Trigonal Pt2CoNi2Al3 from first principles

This crystal was derived from Ru2CoNi2Al3 (R3m; itself made from RuNiAl2 by substitution) by replacing Ru by Pt.

The geometry is from PBEsol (our DFT code, 420 eV cutoff) under symmetry constraints. Single-point runs followed with the hybrid HSE06 (our DFT code). Values from the machine-learned potential MACE-MPA-0 follow a separate relaxation.

Computing times, on virtual CPUs of a shared AMD EPYC server
Method | k-points | One run
PBEsol (our DFT code) | 10×10×10 | 2.4 min on 1 CPU
r2SCAN (VASP) | 10×10×10 | not given
MS0 (VASP) | 10×10×10 | not given
HSE06 (our DFT code) | 10×10×10 | 2.1 min on 16 CPUs
HISS (our DFT code) | 10×10×10 | 4.4 min on 16 CPUs
MACE-MPA-0 | n/a | under 1 s on 1 CPU
PBEsol+DMFT (w2dynamics) | 10×10×10 | not given
One run is the wall time to compute the 8-atom cell from scratch, at fixed geometry with those k-points, plus any analysis of its bands, orbitals and charges, which differs between methods. DMFT's k-points and times are for primitive cells, which can have fewer atoms, and one run covers its bands and all the iterations of its loop.

A machine-learned potential finds that this structure, once disturbed, distorts and gains at least 30 meV per atom. HSE06 tends to make a metal's bands too wide and its moments too large, so a GGA is often nearer to measurement. The density of states is a broadened average over interpolated bands, and can be 20% or more from the value at the Fermi level itself. Bulk Pt2CoNi2Al3 (Pt2CoNi2Al3) was computed with parallel spins. At its relaxed geometry under PBEsol, the lower of two antiparallel starts ends within 15 meV per magnetic atom, so the true order is left open.

{"space_group": "R3m (No. 160, hexagonal axes)", "abc_angstrom": [4.147, 4.147, 20.528], "angles": [90, 90, 120], "sites": [["Al", "3a", 0, 0, 0.625], ["Al", "3a", 0, 0, 0.8697], ["Al", "3a", 0, 0, 0.3791], ["Co", "3a", 0, 0, 0.1257], ["Ni", "3a", 0, 0, 0.9992], ["Ni", "3a", 0, 0, 0.5032], ["Pt", "3a", 0, 0, 0.2513], ["Pt", "3a", 0, 0, 0.7467]]}

Property | PBEsol | HSE06 | MACE-MPA-0
Formation energy (eV/atom) | −0.603 | n/a | −0.629
Spin moment per atom (μB) | 0.17 | 0.33 | n/a
Volume per atom (Å³) | 12.74 | n/a | 13.15
Density of states within 0.4 eV of E_F (states/eV per atom) | 0.88 | 0.26 | n/a

It has no band gap in PBEsol, and the states at the Fermi level are mainly Co d and Ni d. It has none in HSE06 or HISS either. Dynamical mean-field theory (PBEsol+DMFT in w2dynamics; U = 7.3 eV and J = 0.88 eV on Co d; U = 8.5 eV and J = 0.93 eV on Ni d) describes the paramagnet at 600 K. Such results depend on U and J. The paramagnet is a metal whose quasiparticles are damped, so its mass enhancement is rough. It has a mass enhancement of 4.6 and unscreened d moments of up to 1.5 μB.

At 0 K, MACE-MPA-0 finds it unstable against strain.